ZrTaGe2 (R-3m)

ZrTaGe2 was modelled from ZrTaC2 (R-3m; itself made from TaC by substitution) by replacing C by Ge.

Method
PBE: plane-wave DFT (VASP), gave the structure
PET-OMat-S: machine-learned potential, relaxed for itself

Computing times, on virtual CPUs of a shared server
Method | k-points | One run
PBE (VASP) | 12×12×12 | not given
r2SCAN (GPAW) | 12×12×12 | 11 min on 4 CPUs
PET-OMat-S | n/a | under 1 s on 1 CPU
One run is the wall time to compute the 4-atom cell from scratch, at fixed geometry with those k-points, plus any analysis of its bands, orbitals and charges, which differs between methods.

The plasma energy is the unscreened one, from the bands' slopes on the Fermi surface, which was sampled on a fine grid of its own, and not on the k-mesh. It is not the plasmon's energy, which is shifted by transitions between bands. Among metals that have been measured, Drude fits to optical data mostly come within 10% of such values for simple and noble metals. They are up to about 40% lower for transition metals and their compounds, and lower still for strongly correlated ones. The mean over directions is a root mean square. Spin-orbit coupling can matter with Ta: in tests on metals with 5d elements, it lowered the plasma energy by 5% typically and 17% at most. The product ρλ of resistivity and mean free path follows from the Fermi surface alone, which was sampled on a fine grid of its own, and not on the k-mesh. It assumes one mean free path λ for all electrons, and gives neither ρ nor λ by itself. The smaller it is, the less resistivity a thin film's or wire's surfaces add. As a guide to real films it is rough: among metals that have been measured, fits to resistivity against thickness match it for some, and are larger for most, at times tenfold. The mean over directions is a harmonic one. Spin-orbit coupling can matter with Ta: in tests on W and Pt, it raised ρλ by 10 to 25%.

Structure
The crystal is trigonal (R-3m). Its primitive cell in POSCAR format:
ZrTaGe2
1.0
1.8958 3.2835 0
-1.8958 3.2835 0
0 -2.189 6.1947
Ge Zr Ta
2 1 1
Direct
0.746 0.746 0.2381
0.254 0.254 0.7619
0.5 0.5 0.5
0 0 0

Properties
Method | Formation energy (eV/atom) | Volume per atom (Å³) | Drude plasma energy (mean over directions), in eV | Resistivity times mean free path, ρλ (mean over directions), in 10⁻¹⁶ Ω m²
PBE | −0.344 | 19.28 | 4.11 | 15.1
PET-OMat-S | −0.349 | 19.31 | n/a | n/a

It has no band gap in PBE, and the states at the Fermi level are mainly Ta d and Zr d.

Stability
At 0 K, PBE finds no imaginary vibration at the zone centre.